Monoclinic Ta3NbN5 from first principles

Ta3NbN5 was modelled from Ta4N5 (I4/m) by replacing 25% of the Ta by Nb in an ordered pattern.

The geometry is from r2SCAN (VASP, 520 eV cutoff) under symmetry constraints. Values from the machine-learned potential PET-MAD-S 1.6 follow a separate relaxation.

Computing times, on virtual CPUs of a shared Intel Xeon server
Method | k-points | One run
r2SCAN (VASP) | 9×9×9 | not given
r2SCAN (GPAW) | 9×9×9 | 23 min on 8 CPUs
MS1 (VASP) | 9×9×9 | not given
PET-MAD-S 1.6 | n/a | under 1 s on 1 CPU
PBEsol+DMFT (w2dynamics) | 10×10×10 | not given
One run is the wall time to compute the 9-atom cell from scratch, at fixed geometry with those k-points, plus any analysis of its bands, orbitals and charges, which differs between methods. DMFT's k-points and times are for primitive cells, which can have fewer atoms, and one run covers its bands and all the iterations of its loop.

The density of states is a broadened average over interpolated bands, and can be 20% or more from the value at the Fermi level itself.

Property | Method and value
Formation energy (eV/atom) | r2SCAN gives −1.294, PET-MAD-S 1.6 gives −1.283
Volume per atom (Å³) | r2SCAN gives 11.24, PET-MAD-S 1.6 gives 11.24
Bulk modulus (GPa) | PET-MAD-S 1.6 gives 265
Density of states within 0.4 eV of E_F (states/eV per atom) | r2SCAN gives 0.19

It has no band gap in r2SCAN, and the states at the Fermi level are mainly Ta d and Nb d. Dynamical mean-field theory (PBEsol+DMFT in w2dynamics; U = 3.1 eV and J = 0.48 eV on Nb d; a static U of 6 eV on N p) describes the paramagnet at 600 K. Such results depend on U and J, and some true Mott insulators stay metals. The paramagnet is a Fermi liquid. It has a mass enhancement of 1.0 and no large unscreened d moment.

At 0 K, PET-MAD-S 1.6 finds no imaginary vibration in a supercell of 72 atoms. Its r2SCAN energy of mixing from Ta4N5 and Nb4N5 in the I4/m structure is −9 meV/atom.

data_Ta3NbN5
_symmetry_space_group_name_H-M 'Cm'
_symmetry_Int_Tables_number 8
_cell_length_a 9.715
_cell_length_b 4.275
_cell_length_c 6.855
_cell_angle_alpha 90
_cell_angle_beta 134.73
_cell_angle_gamma 90
loop_
_atom_site_label
_atom_site_fract_x
_atom_site_fract_y
_atom_site_fract_z
N1 0.9931 0 0.9944
N2 0.5973 0 0.4066
N3 0.4091 0 0.6059
N4 0.1895 0 0.7768
N5 0.8122 0 0.2185
Nb1 0.2806 0 0.1769
Ta1 0.711 0 0.8215
Ta2 0.1073 0 0.3852
Ta3 0.8999 0 0.6141